Relaxed structures: LaPd2Sb2

The amount of Pb in LaPd2Sb2 was varied, by putting it in place of one Sb atom (4-fold site) in cells of 20 and 10 atoms. In each cell the atoms and the lattice relaxed.

Pb substituting for Sb (4-fold site) in LaPd2Sb2 (P4/nmm), 12.5% Pb, relaxed in r2SCAN:
{"group": "I-42m", "cell": {"a": 6.581, "c": 21.352}, "sites": [["La", "8i", 0.2489, 0.2489, 0.3689], ["Pb", "2a", 0, 0, 0], ["Pd", "4d", 0, 0.5, 0.25], ["Pd", "4e", 0, 0, 0.2498], ["Pd", "8i", 0.2429, 0.2429, 0.5649], ["Sb", "2b", 0, 0, 0.5], ["Sb", "4c", 0, 0.5, 0], ["Sb", "8i", 0.2498, 0.2498, 0.1865]]}

Pb substituting for Sb (4-fold site) in LaPd2Sb2 (P4/nmm), 12.5% Pb, relaxed in PBEsol:
{"group": "I-42m", "cell": {"a": 6.507, "c": 21.191}, "sites": [["La", "8i", 0.249, 0.249, 0.3695], ["Pb", "2a", 0, 0, 0], ["Pd", "4d", 0, 0.5, 0.25], ["Pd", "4e", 0, 0, 0.2499], ["Pd", "8i", 0.2434, 0.2434, 0.5653], ["Sb", "2b", 0, 0, 0.5], ["Sb", "4c", 0, 0.5, 0], ["Sb", "8i", 0.2498, 0.2498, 0.1865]]}

Pb substituting for Sb (4-fold site) in LaPd2Sb2 (P4/nmm), 25% Pb, relaxed in r2SCAN:
10
Lattice="4.5898 0 0 0 4.5898 0 0 0 11.0364" pbc="T T T"
Pd 0 0 0
Pd 2.295 2.295 0
Sb 2.295 0 1.409
La 0 2.295 2.592
Pd 2.295 0 3.991
Pb 0 0 5.518
Sb 2.295 2.295 5.518
Pd 0 2.295 7.045
La 2.295 0 8.445
Sb 0 2.295 9.628

Pb substituting for Sb (4-fold site) in LaPd2Sb2 (P4/nmm), 25% Pb, relaxed in PBEsol:
10
Lattice="4.5335 0 0 0 4.5335 0 0 0 10.9723" pbc="T T T"
Pd 0 0 0
Pd 2.267 2.267 0
Sb 2.267 0 1.401
La 0 2.267 2.585
Pd 2.267 0 3.959
Pb 0 0 5.486
Sb 2.267 2.267 5.486
Pd 0 2.267 7.013
La 2.267 0 8.387
Sb 0 2.267 9.571
